Relaxed structures: BN

In a sheet of BN, a fraction x of the B atoms was replaced by Al. Every composition used one cell of 6 atoms with 3 of these sites, and the atoms and the in-plane lattice relaxed.

A sheet of AlB2N3, relaxed in PBEsol (Quantum ESPRESSO):
6
Lattice="4.0584 2.3431 0 -4.0584 2.3431 0 0 0 13" pbc="T T F"
Al 0 0 6.5
N -1.549 0.894 6.5
N 1.549 0.894 6.5
B -1.353 2.343 6.5
B 1.353 2.343 6.5
N 0 2.898 6.5

A sheet of AlB2N3, relaxed in PBE (VASP):
6
Lattice="4.0708 2.3503 0 -4.0708 2.3503 0 0 0 13" pbc="T T F"
Al 0 0 6.5
N -1.552 0.896 6.5
N 1.552 0.896 6.5
B -1.357 2.35 6.5
B 1.357 2.35 6.5
N 0 2.908 6.5

A sheet of Al2BN3, relaxed in PBEsol (Quantum ESPRESSO):
6
Lattice="4.3711 2.5236 0 -4.3711 2.5236 0 0 0 13" pbc="T T F"
B 0 0 6.5
N -1.27 0.733 6.5
N 1.27 0.733 6.5
Al -1.457 2.524 6.5
Al 1.457 2.524 6.5
N 0 3.581 6.5

A sheet of Al2BN3, relaxed in PBE (VASP):
6
Lattice="4.385 2.5317 0 -4.385 2.5317 0 0 0 13" pbc="T T F"
B 0 0 6.5
N -1.275 0.736 6.5
N 1.275 0.736 6.5
Al -1.462 2.532 6.5
Al 1.462 2.532 6.5
N 0 3.591 6.5
